Monoclinic Si4Ge7C5 from first principles

Si4Ge7C5 was derived from Sn4Ge7C5 (Pm; itself made from Ge by substitution) by replacing Sn by Si.

How was it computed?
The geometry is from r2SCAN (VASP, 520 eV cutoff) under symmetry constraints. Single-point runs followed with the hybrid HSE06 (VASP).

Computing times, on virtual CPUs of a shared Intel Xeon server
Method | k-points | One run
r2SCAN (VASP) | 7×12×2 | not given
r2SCAN (GPAW) | 7×12×2 | 4.6 min on 8 CPUs
HSE06 (VASP) | 6×12×2 | not given
One run is the wall time to compute the 16-atom cell from scratch, at fixed geometry with those k-points, plus any analysis of its bands, orbitals and charges, which differs between methods. HSE06 (VASP) takes its exact exchange from every second k-point along each axis.

An atom moved by 1.2 Å as the cell relaxed, so its bonds may not be those that it was built with. A machine-learned potential finds that this structure, once disturbed, distorts and gains at least 53 meV per atom. The formation energy's elemental references include diamond-cubic C. HSE06 tends to make a metal's bands too wide and its moments too large, so a GGA is often nearer to measurement. The density of states is a broadened average over interpolated bands, and can be 20% or more from the value at the Fermi level itself.

What does the calculation predict?
Formation energy (eV/atom): r2SCAN gives 0.559
Volume per atom (Å³): r2SCAN gives 15.81
Density of states within 0.4 eV of E_F (states/eV per atom): r2SCAN gives 0.20, HSE06 gives 0.16

It has no band gap in r2SCAN. It has none in HSE06 either.

What is known of its stability?
At 0 K, the machine-learned potential PET-OMat-S finds it unstable, with imaginary vibration in a supercell of 64 atoms (down to 307i cm⁻¹). In r2SCAN it is unstable against its elements.

Where are the atoms?
The crystal is monoclinic, Pm (No. 6), with a = 5.225 Å, b = 3.146 Å, c = 15.589 Å, β = 99.4°. Its sites are C 1a (0.788, 0, 0.1863), 1b (0.597, 1/2, 0.6252), 1a (0.158, 0, 0.7032), 1a (0.315, 0, 0.7963), 1a (0.614, 0, 0.8042); Ge 1b (0.922, 1/2, 0.1278), 1a (0.413, 0, 0.1307), 1a (0.878, 0, 0.3122), 1a (0.338, 0, 0.3085), 1a (0.751, 0, 0.6943), 1b (0.770, 1/2, 0.8742), 1b (0.222, 1/2, 0.8715); Si 1b (0.556, 1/2, 0.9979), 1b (0.815, 1/2, 0.5380), 1b (0.634, 1/2, 0.3930), 1b (0.230, 1/2, 0.6368).